Relaxed structures: UAl3

A uniaxial stress strained UAl3 along [001]. Positive strain is tensile. The atoms and the rest of the lattice relaxed, so that the only stress is the imposed one.

UAl3 (Pm-3m), spin-polarized, not the ground state, relaxed in PBEsol (our DFT code):
{"group": "Pm-3m", "cell": {"a": 4.218}, "sites": [["Al", "3c", 0, 0.5, 0.5], ["U", "1a", 0, 0, 0]]}

UAl3 (Pm-3m), spin-polarized, not the ground state, relaxed in LDA (VASP):
{"group": "Pm-3m", "cell": {"a": 4.188}, "sites": [["Al", "3c", 0, 0.5, 0.5], ["U", "1a", 0, 0, 0]]}

UAl3 (Pm-3m), spin-polarized, not the ground state, relaxed in TM (VASP):
{"group": "Pm-3m", "cell": {"a": 4.233}, "sites": [["Al", "3c", 0, 0.5, 0.5], ["U", "1a", 0, 0, 0]]}

UAl3 (Pm-3m), spin-polarized, not the ground state, relaxed in r2SCAN (our DFT code):
{"group": "Pm-3m", "cell": {"a": 4.289}, "sites": [["Al", "3c", 0, 0.5, 0.5], ["U", "1a", 0, 0, 0]]}

UAl3 (Pm-3m), spin-polarized, not the ground state, relaxed in HSEsol (our DFT code):
{"group": "Pm-3m", "cell": {"a": 4.273}, "sites": [["Al", "3c", 0, 0.5, 0.5], ["U", "1a", 0, 0, 0]]}

UAl3 (Pm-3m), spin-polarized, not the ground state, relaxed in HSE06 (our DFT code):
{"group": "Pm-3m", "cell": {"a": 4.302}, "sites": [["Al", "3c", 0, 0.5, 0.5], ["U", "1a", 0, 0, 0]]}

UAl3 (Pm-3m), +0.75% uniaxial strain along [001], spin-polarized, not the ground state, relaxed in PBEsol (our DFT code):
{"group": "P4/mmm", "cell": {"a": 4.211, "c": 4.25}, "sites": [["Al", "1c", 0.5, 0.5, 0], ["Al", "2e", 0, 0.5, 0.5], ["U", "1a", 0, 0, 0]]}

UAl3 (Pm-3m), +0.75% uniaxial strain along [001], spin-polarized, not the ground state, relaxed in TM (VASP):
{"group": "P4/mmm", "cell": {"a": 4.224, "c": 4.264}, "sites": [["Al", "1c", 0.5, 0.5, 0], ["Al", "2e", 0, 0.5, 0.5], ["U", "1a", 0, 0, 0]]}

UAl3 (Pm-3m), +0.75% uniaxial strain along [001], spin-polarized, not the ground state, relaxed in r2SCAN (our DFT code):
{"group": "P4/mmm", "cell": {"a": 4.283, "c": 4.321}, "sites": [["Al", "1c", 0.5, 0.5, 0], ["Al", "2e", 0, 0.5, 0.5], ["U", "1a", 0, 0, 0]]}

UAl3 (Pm-3m), +0.75% uniaxial strain along [001], spin-polarized, not the ground state, relaxed in HSE06 (our DFT code):
{"group": "P4/mmm", "cell": {"a": 4.296, "c": 4.335}, "sites": [["Al", "1c", 0.5, 0.5, 0], ["Al", "2e", 0, 0.5, 0.5], ["U", "1a", 0, 0, 0]]}

UAl3 (Pm-3m), +1.5% uniaxial strain along [001], spin-polarized, not the ground state, relaxed in PBEsol (our DFT code):
{"group": "P4/mmm", "cell": {"a": 4.203, "c": 4.282}, "sites": [["Al", "1c", 0.5, 0.5, 0], ["Al", "2e", 0, 0.5, 0.5], ["U", "1a", 0, 0, 0]]}

UAl3 (Pm-3m), +1.5% uniaxial strain along [001], spin-polarized, not the ground state, relaxed in TM (VASP):
{"group": "P4/mmm", "cell": {"a": 4.216, "c": 4.296}, "sites": [["Al", "1c", 0.5, 0.5, 0], ["Al", "2e", 0, 0.5, 0.5], ["U", "1a", 0, 0, 0]]}

UAl3 (Pm-3m), +1.5% uniaxial strain along [001], spin-polarized, not the ground state, relaxed in r2SCAN (our DFT code):
{"group": "P4/mmm", "cell": {"a": 4.276, "c": 4.353}, "sites": [["Al", "1c", 0.5, 0.5, 0], ["Al", "2e", 0, 0.5, 0.5], ["U", "1a", 0, 0, 0]]}

UAl3 (Pm-3m), +1.5% uniaxial strain along [001], spin-polarized, not the ground state, relaxed in HSE06 (our DFT code):
{"group": "P4/mmm", "cell": {"a": 4.29, "c": 4.367}, "sites": [["Al", "1c", 0.5, 0.5, 0], ["Al", "2e", 0, 0.5, 0.5], ["U", "1a", 0, 0, 0]]}

UAl3 (Pm-3m), +2.25% uniaxial strain along [001], spin-polarized, not the ground state, relaxed in PBEsol (our DFT code):
{"group": "P4/mmm", "cell": {"a": 4.196, "c": 4.313}, "sites": [["Al", "1c", 0.5, 0.5, 0], ["Al", "2e", 0, 0.5, 0.5], ["U", "1a", 0, 0, 0]]}

UAl3 (Pm-3m), +2.25% uniaxial strain along [001], spin-polarized, not the ground state, relaxed in LDA (VASP):
{"group": "P4/mmm", "cell": {"a": 4.164, "c": 4.282}, "sites": [["Al", "1c", 0.5, 0.5, 0], ["Al", "2e", 0, 0.5, 0.5], ["U", "1a", 0, 0, 0]]}

UAl3 (Pm-3m), +2.25% uniaxial strain along [001], spin-polarized, not the ground state, relaxed in TM (VASP):
{"group": "P4/mmm", "cell": {"a": 4.208, "c": 4.328}, "sites": [["Al", "1c", 0.5, 0.5, 0], ["Al", "2e", 0, 0.5, 0.5], ["U", "1a", 0, 0, 0]]}

UAl3 (Pm-3m), +2.25% uniaxial strain along [001], spin-polarized, not the ground state, relaxed in r2SCAN (our DFT code):
{"group": "P4/mmm", "cell": {"a": 4.27, "c": 4.386}, "sites": [["Al", "1c", 0.5, 0.5, 0], ["Al", "2e", 0, 0.5, 0.5], ["U", "1a", 0, 0, 0]]}

UAl3 (Pm-3m), +2.25% uniaxial strain along [001], spin-polarized, not the ground state, relaxed in HSEsol (our DFT code):
{"group": "P4/mmm", "cell": {"a": 4.226, "c": 4.369}, "sites": [["Al", "1c", 0.5, 0.5, 0], ["Al", "2e", 0, 0.5, 0.5], ["U", "1a", 0, 0, 0]]}

UAl3 (Pm-3m), +2.25% uniaxial strain along [001], spin-polarized, not the ground state, relaxed in HSE06 (our DFT code):
{"group": "P4/mmm", "cell": {"a": 4.284, "c": 4.399}, "sites": [["Al", "1c", 0.5, 0.5, 0], ["Al", "2e", 0, 0.5, 0.5], ["U", "1a", 0, 0, 0]]}

UAl3 (Pm-3m), +2.25% uniaxial strain along [001], other dimensions held, spin-polarized, not the ground state, relaxed in PBEsol (our DFT code):
{"group": "P4/mmm", "cell": {"a": 4.218, "c": 4.313}, "sites": [["Al", "1c", 0.5, 0.5, 0], ["Al", "2e", 0, 0.5, 0.5], ["U", "1a", 0, 0, 0]]}

UAl3 (Pm-3m), +2.25% uniaxial strain along [001], other dimensions held, spin-polarized, not the ground state, relaxed in TM (VASP):
{"group": "P4/mmm", "cell": {"a": 4.233, "c": 4.328}, "sites": [["Al", "1c", 0.5, 0.5, 0], ["Al", "2e", 0, 0.5, 0.5], ["U", "1a", 0, 0, 0]]}

UAl3 (Pm-3m), +2.25% uniaxial strain along [001], other dimensions held, spin-polarized, not the ground state, relaxed in r2SCAN (our DFT code):
{"group": "P4/mmm", "cell": {"a": 4.289, "c": 4.386}, "sites": [["Al", "1c", 0.5, 0.5, 0], ["Al", "2e", 0, 0.5, 0.5], ["U", "1a", 0, 0, 0]]}

UAl3 (Pm-3m), +2.25% uniaxial strain along [001], other dimensions held, spin-polarized, not the ground state, relaxed in HSE06 (our DFT code):
{"group": "P4/mmm", "cell": {"a": 4.302, "c": 4.399}, "sites": [["Al", "1c", 0.5, 0.5, 0], ["Al", "2e", 0, 0.5, 0.5], ["U", "1a", 0, 0, 0]]}
